Relaxed structures: NaCaClBr2

Films of NaCaClBr2 with (100) faces were cut to different thicknesses. Each has the bulk's composition, and bare surfaces. Indices refer to the conventional cell of the ordered crystal (Cmcm). The in-plane lattice was held at the bulk's, and all atoms relaxed.

The (100) surface of NaCaClBr2 (Cmcm), 4.1 Å film, relaxed in r2SCAN:
20
Lattice="10.0185 0 0 0 13.4252 0 0 0 15.0527" pbc="T T F"
Br 5.148 2.474 5.883
Br 9.88 2.474 5.883
Br 0.138 10.951 5.883
Br 4.871 10.951 5.883
Ca 0 0 7.018
Ca 5.009 0 7.018
Cl 7.514 6.422 7.021
Cl 2.505 7.003 7.021
Na 7.514 3.555 7.403
Na 2.505 9.871 7.403
Na 2.505 3.158 7.649
Na 7.514 10.267 7.649
Cl 2.505 0.291 8.032
Ca 0 6.713 8.035
Ca 5.009 6.713 8.035
Cl 7.514 13.134 8.032
Br 0.138 4.238 9.17
Br 4.871 4.238 9.17
Br 5.148 9.187 9.17
Br 9.88 9.187 9.17

The (100) surface of NaCaClBr2 (Cmcm), 4.1 Å film, relaxed in PBEsol:
20
Lattice="9.9133 0 0 0 13.2989 0 0 0 15.0527" pbc="T T F"
Br 5.062 2.453 5.901
Br 9.808 2.453 5.901
Br 0.105 10.846 5.901
Br 4.851 10.846 5.901
Ca 0 0 7.032
Ca 4.957 0 7.032
Cl 7.435 6.395 7.006
Cl 2.478 6.903 7.006
Na 7.435 3.513 7.431
Na 2.478 9.786 7.431
Na 2.478 3.136 7.621
Na 7.435 10.163 7.621
Cl 2.478 0.254 8.046
Ca 0 6.649 8.021
Ca 4.957 6.649 8.021
Cl 7.435 13.045 8.046
Br 0.105 4.196 9.152
Br 4.851 4.196 9.152
Br 5.062 9.103 9.152
Br 9.808 9.103 9.152

The (100) surface of NaCaClBr2 (Cmcm), 4.1 Å film, relaxed in HSE06:
20
Lattice="10.0535 0 0 0 13.57 0 0 0 15.0527" pbc="T T F"
Br 5.183 2.48 5.889
Br 9.898 2.48 5.889
Br 0.156 11.09 5.889
Br 4.871 11.09 5.889
Ca 0 0 7.006
Ca 5.027 0 7.006
Cl 7.54 6.469 7.032
Cl 2.513 7.101 7.032
Na 7.54 3.605 7.348
Na 2.513 9.965 7.348
Na 2.513 3.18 7.705
Na 7.54 10.39 7.705
Cl 2.513 0.316 8.02
Ca 0 6.785 8.047
Ca 5.027 6.785 8.047
Cl 7.54 13.254 8.02
Br 0.156 4.305 9.164
Br 4.871 4.305 9.164
Br 5.183 9.265 9.164
Br 9.898 9.265 9.164

The (100) surface of NaCaClBr2 (Cmcm), 6.2 Å film, relaxed in r2SCAN:
30
Lattice="10.0185 0 0 0 13.4252 0 0 0 17.1054" pbc="T T F"
Cl 2.505 6.623 5.577
Cl 7.514 6.802 5.577
Na 2.505 0.295 5.895
Na 7.514 13.13 5.895
Br 5.575 1.792 6.379
Br 9.453 1.792 6.379
Br 0.565 11.633 6.379
Br 4.444 11.633 6.379
Ca 0 6.713 6.522
Ca 5.009 6.713 6.522
Ca 0 0 8.553
Ca 5.009 0 8.553
Cl 2.505 0.956 8.553
Na 7.514 2.861 8.553
Br 5.205 4.83 8.553
Br 9.822 4.83 8.553
Br 0.196 8.595 8.553
Br 4.813 8.595 8.553
Na 2.505 10.564 8.553
Cl 7.514 12.47 8.553
Ca 0 6.713 10.583
Ca 5.009 6.713 10.583
Br 5.575 1.792 10.726
Br 9.453 1.792 10.726
Br 0.565 11.633 10.726
Br 4.444 11.633 10.726
Na 2.505 0.295 11.21
Na 7.514 13.13 11.21
Cl 2.505 6.623 11.528
Cl 7.514 6.802 11.528

The (100) surface of NaCaClBr2 (Cmcm), 6.2 Å film, relaxed in PBEsol:
30
Lattice="9.9133 0 0 0 13.2989 0 0 0 17.1054" pbc="T T F"
Cl 2.478 6.57 5.596
Cl 7.435 6.729 5.596
Na 2.478 0.311 5.909
Na 7.435 12.988 5.909
Br 5.51 1.778 6.395
Br 9.36 1.778 6.395
Br 0.553 11.521 6.395
Br 4.403 11.521 6.395
Ca 0 6.649 6.548
Ca 4.957 6.649 6.548
Ca 0 0 8.553
Ca 4.957 0 8.553
Cl 2.478 0.968 8.553
Na 7.435 2.818 8.553
Br 5.114 4.772 8.553
Br 9.756 4.772 8.553
Br 0.157 8.527 8.553
Br 4.799 8.527 8.553
Na 2.478 10.481 8.553
Cl 7.435 12.331 8.553
Ca 0 6.649 10.558
Ca 4.957 6.649 10.558
Br 5.51 1.778 10.71
Br 9.36 1.778 10.71
Br 0.553 11.521 10.71
Br 4.403 11.521 10.71
Na 2.478 0.311 11.197
Na 7.435 12.988 11.197
Cl 2.478 6.57 11.51
Cl 7.435 6.729 11.51

The (100) surface of NaCaClBr2 (Cmcm), 6.2 Å film, relaxed in HSE06:
30
Lattice="10.0535 0 0 0 13.57 0 0 0 17.1054" pbc="T T F"
Cl 2.513 6.682 5.565
Cl 7.54 6.888 5.565
Na 2.513 0.258 5.891
Na 7.54 13.312 5.891
Br 5.589 1.8 6.379
Br 9.491 1.8 6.379
Br 0.562 11.77 6.379
Br 4.464 11.77 6.379
Ca 0 6.785 6.519
Ca 5.027 6.785 6.519
Ca 0 0 8.553
Ca 5.027 0 8.553
Cl 2.513 0.94 8.553
Na 7.54 2.879 8.553
Br 5.246 4.903 8.553
Br 9.834 4.903 8.553
Br 0.219 8.667 8.553
Br 4.808 8.667 8.553
Na 2.513 10.691 8.553
Cl 7.54 12.63 8.553
Ca 0 6.785 10.586
Ca 5.027 6.785 10.586
Br 5.589 1.8 10.726
Br 9.491 1.8 10.726
Br 0.562 11.77 10.726
Br 4.464 11.77 10.726
Na 2.513 0.258 11.214
Na 7.54 13.312 11.214
Cl 2.513 6.682 11.541
Cl 7.54 6.888 11.541

The (100) surface of NaCaClBr2 (Cmcm), 8.2 Å film, relaxed in r2SCAN:
40
Lattice="10.0185 0 0 0 13.4252 0 0 0 19.158" pbc="T T F"
Cl 7.514 6.02 6.085
Cl 2.505 7.405 6.085
Br 5.312 2.146 6.353
Br 9.716 2.146 6.353
Br 0.303 11.279 6.353
Br 4.706 11.279 6.353
Ca 0 6.713 6.838
Ca 5.009 6.713 6.838
Na 2.505 2.951 7.108
Na 7.514 10.474 7.108
Na 7.514 3.47 7.78
Na 2.505 9.955 7.78
Ca 0 0 8.173
Ca 5.009 0 8.173
Br 0.628 4.835 8.703
Br 4.382 4.835 8.703
Br 5.637 8.59 8.703
Br 9.391 8.59 8.703
Cl 2.505 0.898 8.767
Cl 7.514 12.527 8.767
Cl 7.514 5.815 10.391
Cl 2.505 7.611 10.391
Br 5.637 1.878 10.455
Br 9.391 1.878 10.455
Br 0.628 11.548 10.455
Br 4.382 11.548 10.455
Ca 0 6.713 10.985
Ca 5.009 6.713 10.985
Na 2.505 3.243 11.378
Na 7.514 10.182 11.378
Na 7.514 3.761 12.05
Na 2.505 9.664 12.05
Ca 0 0 12.32
Ca 5.009 0 12.32
Br 0.303 4.566 12.805
Br 4.706 4.566 12.805
Br 5.312 8.859 12.805
Br 9.716 8.859 12.805
Cl 2.505 0.692 13.073
Cl 7.514 12.733 13.073

The (100) surface of NaCaClBr2 (Cmcm), 8.2 Å film, relaxed in PBEsol:
40
Lattice="9.9133 0 0 0 13.2989 0 0 0 19.158" pbc="T T F"
Cl 7.435 6.002 6.087
Cl 2.478 7.297 6.087
Br 5.262 2.128 6.398
Br 9.608 2.128 6.398
Br 0.306 11.171 6.398
Br 4.651 11.171 6.398
Ca 0 6.649 6.87
Ca 4.957 6.649 6.87
Na 2.478 2.902 7.098
Na 7.435 10.397 7.098
Na 7.435 3.455 7.874
Na 2.478 9.844 7.874
Ca 0 0 8.198
Ca 4.957 0 8.198
Br 0.618 4.78 8.716
Br 4.339 4.78 8.716
Br 5.575 8.519 8.716
Br 9.295 8.519 8.716
Cl 2.478 0.9 8.823
Cl 7.435 12.399 8.823
Cl 7.435 5.749 10.335
Cl 2.478 7.55 10.335
Br 5.575 1.869 10.442
Br 9.295 1.869 10.442
Br 0.618 11.429 10.442
Br 4.339 11.429 10.442
Ca 0 6.649 10.96
Ca 4.957 6.649 10.96
Na 2.478 3.194 11.284
Na 7.435 10.105 11.284
Na 7.435 3.747 12.06
Na 2.478 9.552 12.06
Ca 0 0 12.288
Ca 4.957 0 12.288
Br 0.306 4.522 12.76
Br 4.651 4.522 12.76
Br 5.262 8.777 12.76
Br 9.608 8.777 12.76
Cl 2.478 0.648 13.071
Cl 7.435 12.651 13.071
